Relaxed structures: Ti3MoGa2

In Ti3MoGa2, one Ga atom in 8 was replaced by Al or In. All runs used one cell of 24 atoms, in which the atoms and the lattice relaxed.

Ti3MoGa2 (P4/mmm), relaxed in PBEsol:
{"group": "P4/mmm", "cell": {"a": 3.196, "c": 9.026}, "sites": [["Ga", "2h", 0.5, 0.5, 0.1755], ["Mo", "1d", 0.5, 0.5, 0.5], ["Ti", "1a", 0, 0, 0], ["Ti", "2g", 0, 0, 0.3405]]}

Ti3MoGa2 (P4/mmm), relaxed in r2SCAN+SOC:
{"group": "P4/mmm", "cell": {"a": 3.217, "c": 9.12}, "sites": [["Ga", "2h", 0.5, 0.5, 0.1762], ["Mo", "1d", 0.5, 0.5, 0.5], ["Ti", "1a", 0, 0, 0], ["Ti", "2g", 0, 0, 0.3408]]}

Ti3MoGa2 (P4/mmm), relaxed in HSE06:
{"group": "P4/mmm", "cell": {"a": 3.212, "c": 9.133}, "sites": [["Ga", "2h", 0.5, 0.5, 0.1771], ["Mo", "1d", 0.5, 0.5, 0.5], ["Ti", "1a", 0, 0, 0], ["Ti", "2g", 0, 0, 0.3427]]}

Ti3MoGa2 (P4/mmm), relaxed in HSEsol:
{"group": "P4/mmm", "cell": {"a": 3.186, "c": 9.043}, "sites": [["Ga", "2h", 0.5, 0.5, 0.1767], ["Mo", "1d", 0.5, 0.5, 0.5], ["Ti", "1a", 0, 0, 0], ["Ti", "2g", 0, 0, 0.3421]]}

Al substituting for Ga in Ti3MoGa2 (P4/mmm), 1 in 8, relaxed in r2SCAN:
{"group": "I4mm", "cell": {"a": 6.441, "c": 18.253}, "sites": [["Al", "2a", 0, 0, 0.3363], ["Ga", "2a", 0, 0, 0.1643], ["Ga", "2a", 0, 0, 0.6602], ["Ga", "2a", 0, 0, 0.839], ["Ga", "4b", 0, 0.5, 0.1616], ["Ga", "4b", 0, 0.5, 0.338], ["Mo", "2a", 0, 0, 0.0016], ["Mo", "2a", 0, 0, 0.4975], ["Mo", "4b", 0, 0.5, 0.0006], ["Ti", "8c", 0.2464, 0.2464, 0.7494], ["Ti", "8c", 0.249, 0.249, 0.0798], ["Ti", "8c", 0.2495, 0.2495, 0.9209]]}

Al substituting for Ga in Ti3MoGa2 (P4/mmm), 1 in 8, relaxed in PBEsol:
{"group": "I4mm", "cell": {"a": 6.393, "c": 18.105}, "sites": [["Al", "2a", 0, 0, 0.336], ["Ga", "2a", 0, 0, 0.1646], ["Ga", "2a", 0, 0, 0.6604], ["Ga", "2a", 0, 0, 0.8388], ["Ga", "4b", 0, 0.5, 0.1618], ["Ga", "4b", 0, 0.5, 0.3377], ["Mo", "2a", 0, 0, 0.0011], ["Mo", "2a", 0, 0, 0.4983], ["Mo", "4b", 0, 0.5, 0.0005], ["Ti", "8c", 0.2462, 0.2462, 0.7493], ["Ti", "8c", 0.2491, 0.2491, 0.0798], ["Ti", "8c", 0.2495, 0.2495, 0.921]]}

Al substituting for Ga in Ti3MoGa2 (P4/mmm), 1 in 8, relaxed in r2SCAN+SOC:
{"group": "I4mm", "cell": {"a": 6.434, "c": 18.288}, "sites": [["Al", "2a", 0, 0, 0.3364], ["Ga", "2a", 0, 0, 0.1642], ["Ga", "2a", 0, 0, 0.6602], ["Ga", "2a", 0, 0, 0.839], ["Ga", "4b", 0, 0.5, 0.1615], ["Ga", "4b", 0, 0.5, 0.3381], ["Mo", "2a", 0, 0, 0.0011], ["Mo", "2a", 0, 0, 0.4981], ["Mo", "4b", 0, 0.5, 0.0005], ["Ti", "8c", 0.2464, 0.2464, 0.7494], ["Ti", "8c", 0.2492, 0.2492, 0.0797], ["Ti", "8c", 0.2495, 0.2495, 0.9211]]}

Al substituting for Ga in Ti3MoGa2 (P4/mmm), 1 in 8, relaxed in HSE06:
{"group": "I4mm", "cell": {"a": 6.421, "c": 18.332}, "sites": [["Al", "2a", 0, 0, 0.3372], ["Ga", "2a", 0, 0, 0.1632], ["Ga", "2a", 0, 0, 0.6602], ["Ga", "2a", 0, 0, 0.8392], ["Ga", "4b", 0, 0.5, 0.1611], ["Ga", "4b", 0, 0.5, 0.3385], ["Mo", "2a", 0, 0, 0.0027], ["Mo", "2a", 0, 0, 0.4964], ["Mo", "4b", 0, 0.5, 0.0005], ["Ti", "8c", 0.247, 0.247, 0.7496], ["Ti", "8c", 0.249, 0.249, 0.0786], ["Ti", "8c", 0.2498, 0.2498, 0.922]]}

Al substituting for Ga in Ti3MoGa2 (P4/mmm), 1 in 8, relaxed in HSEsol:
{"group": "I4mm", "cell": {"a": 6.368, "c": 18.165}, "sites": [["Al", "2a", 0, 0, 0.3369], ["Ga", "2a", 0, 0, 0.1636], ["Ga", "2a", 0, 0, 0.6601], ["Ga", "2a", 0, 0, 0.8392], ["Ga", "4b", 0, 0.5, 0.1613], ["Ga", "4b", 0, 0.5, 0.3383], ["Mo", "2a", 0, 0, 0.0027], ["Mo", "2a", 0, 0, 0.4965], ["Mo", "4b", 0, 0.5, 0.0006], ["Ti", "8c", 0.2465, 0.2465, 0.7495], ["Ti", "8c", 0.249, 0.249, 0.0788], ["Ti", "8c", 0.2498, 0.2498, 0.9219]]}

In substituting for Ga in Ti3MoGa2 (P4/mmm), 1 in 8, relaxed in r2SCAN:
{"group": "I4mm", "cell": {"a": 6.46, "c": 18.431}, "sites": [["Ga", "2a", 0, 0, 0.1636], ["Ga", "2a", 0, 0, 0.6577], ["Ga", "2a", 0, 0, 0.8395], ["Ga", "4b", 0, 0.5, 0.1609], ["Ga", "4b", 0, 0.5, 0.3381], ["In", "2a", 0, 0, 0.335], ["Mo", "2a", 0, 0, 0.0009], ["Mo", "2a", 0, 0, 0.502], ["Mo", "4b", 0, 0.5, 0.0006], ["Ti", "8c", 0.2414, 0.2414, 0.7478], ["Ti", "8c", 0.2472, 0.2472, 0.9231], ["Ti", "8c", 0.2491, 0.2491, 0.0796]]}

In substituting for Ga in Ti3MoGa2 (P4/mmm), 1 in 8, relaxed in PBEsol:
{"group": "I4mm", "cell": {"a": 6.408, "c": 18.283}, "sites": [["Ga", "2a", 0, 0, 0.1639], ["Ga", "2a", 0, 0, 0.6579], ["Ga", "2a", 0, 0, 0.8394], ["Ga", "4b", 0, 0.5, 0.1612], ["Ga", "4b", 0, 0.5, 0.3379], ["In", "2a", 0, 0, 0.3346], ["Mo", "2a", 0, 0, 0.0011], ["Mo", "2a", 0, 0, 0.5018], ["Mo", "4b", 0, 0.5, 0.0007], ["Ti", "8c", 0.2413, 0.2413, 0.7477], ["Ti", "8c", 0.2474, 0.2474, 0.9231], ["Ti", "8c", 0.249, 0.249, 0.0796]]}

In substituting for Ga in Ti3MoGa2 (P4/mmm), 1 in 8, relaxed in r2SCAN+SOC:
{"group": "I4mm", "cell": {"a": 6.455, "c": 18.455}, "sites": [["Ga", "2a", 0, 0, 0.1636], ["Ga", "2a", 0, 0, 0.6577], ["Ga", "2a", 0, 0, 0.8396], ["Ga", "4b", 0, 0.5, 0.1609], ["Ga", "4b", 0, 0.5, 0.3382], ["In", "2a", 0, 0, 0.335], ["Mo", "2a", 0, 0, 0.001], ["Mo", "2a", 0, 0, 0.5018], ["Mo", "4b", 0, 0.5, 0.0007], ["Ti", "8c", 0.2412, 0.2412, 0.7478], ["Ti", "8c", 0.2473, 0.2473, 0.9232], ["Ti", "8c", 0.2491, 0.2491, 0.0795]]}

In substituting for Ga in Ti3MoGa2 (P4/mmm), 1 in 8, relaxed in HSE06:
{"group": "I4mm", "cell": {"a": 6.439, "c": 18.507}, "sites": [["Ga", "2a", 0, 0, 0.1627], ["Ga", "2a", 0, 0, 0.658], ["Ga", "2a", 0, 0, 0.8394], ["Ga", "4b", 0, 0.5, 0.1605], ["Ga", "4b", 0, 0.5, 0.3385], ["In", "2a", 0, 0, 0.3362], ["Mo", "2a", 0, 0, 0.5039], ["Mo", "2a", 0, 0, 0.9987], ["Mo", "4b", 0, 0.5, 0.0006], ["Ti", "8c", 0.2427, 0.2427, 0.7478], ["Ti", "8c", 0.2468, 0.2468, 0.9241], ["Ti", "8c", 0.2497, 0.2497, 0.0786]]}

In substituting for Ga in Ti3MoGa2 (P4/mmm), 1 in 8, relaxed in HSEsol:
{"group": "I4mm", "cell": {"a": 6.389, "c": 18.296}, "sites": [["Ga", "2a", 0, 0, 0.1629], ["Ga", "2a", 0, 0, 0.658], ["Ga", "2a", 0, 0, 0.8394], ["Ga", "4b", 0, 0.5, 0.1608], ["Ga", "4b", 0, 0.5, 0.3382], ["In", "2a", 0, 0, 0.3358], ["Mo", "2a", 0, 0, 0.5032], ["Mo", "2a", 0, 0, 0.9995], ["Mo", "4b", 0, 0.5, 0.0006], ["Ti", "8c", 0.2422, 0.2422, 0.7479], ["Ti", "8c", 0.247, 0.247, 0.9237], ["Ti", "8c", 0.2495, 0.2495, 0.0789]]}
